Monoclinic Rb2Cd2SnTe4 from first principles

This crystal was derived from Cs2Cd2SnTe4 (C2/m) by replacing Cs by Rb.

Method
The geometry is from r2SCAN (our DFT code, 500 eV cutoff) under symmetry constraints. Single-point runs followed with the hybrid HSE06 (our DFT code). Values from PBEsol (our DFT code) follow a separate relaxation.

Computing times, on virtual CPUs of a shared AMD EPYC server
Method | k-points | One run
r2SCAN (our DFT code) | 5×3×5 | 80 s on 1 CPU
PBEsol (our DFT code) | 5×3×5 | 58 s on 1 CPU
r2SCAN+SOC (our DFT code) | 5×3×5 | 60 s on 4 CPUs
mTASK (VASP) | 5×3×5 | not given
PBE0 (VASP) | 3×2×3 | not given
HSE06 (our DFT code) | 3×2×3 | 53 s on 2 CPUs
One run is the wall time to compute the 9-atom cell from scratch, at fixed geometry with those k-points, plus any analysis of its bands, orbitals and charges, which differs between methods.

Spin-orbit coupling is left out of the properties listed below, though the crystal holds Te.

Structure
The crystal is monoclinic (C2/m). Its primitive cell in POSCAR format:
Rb2Cd2SnTe4
1.0
0 4.6614 0
-2.8562 0 8.2741
8.6237 -2.3307 -0.0374
Cd Sn Te Rb
2 1 4 2
Direct
0.3304 0.0225 0.6608
0.6696 0.9775 0.3392
0 0 0
0.2031 0.1847 0.4062
0.7969 0.8153 0.5938
0.4869 0.2468 0.9738
0.5131 0.7532 0.0262
0.1261 0.5539 0.2523
0.8739 0.4461 0.7477

Stability
At 0 K, r2SCAN finds a vibration that is very soft or unstable, though PBEsol finds no imaginary vibration at the zone centre.

Properties
Property | Method and value
Band gap (eV) | r2SCAN gives 1.14, HSE06 gives 1.51, PBEsol gives 0.87
Formation energy (eV/atom) | r2SCAN gives −0.767, PBEsol gives −0.613
Volume per atom (Å³) | r2SCAN gives 36.90, PBEsol gives 35.16
Mean static permittivity | PBEsol gives 23.4
Bulk modulus (GPa) | PBEsol gives 21
Harmonic-mean electron mass (m_e) | PBEsol gives 0.261

In r2SCAN the gap is indirect; the valence edge is mainly Te p. PBE0 typically makes a semiconductor's gap 0.5 eV too wide. The hybrid PBE0 in the program VASP disagrees on the band gap, giving 2.15 eV.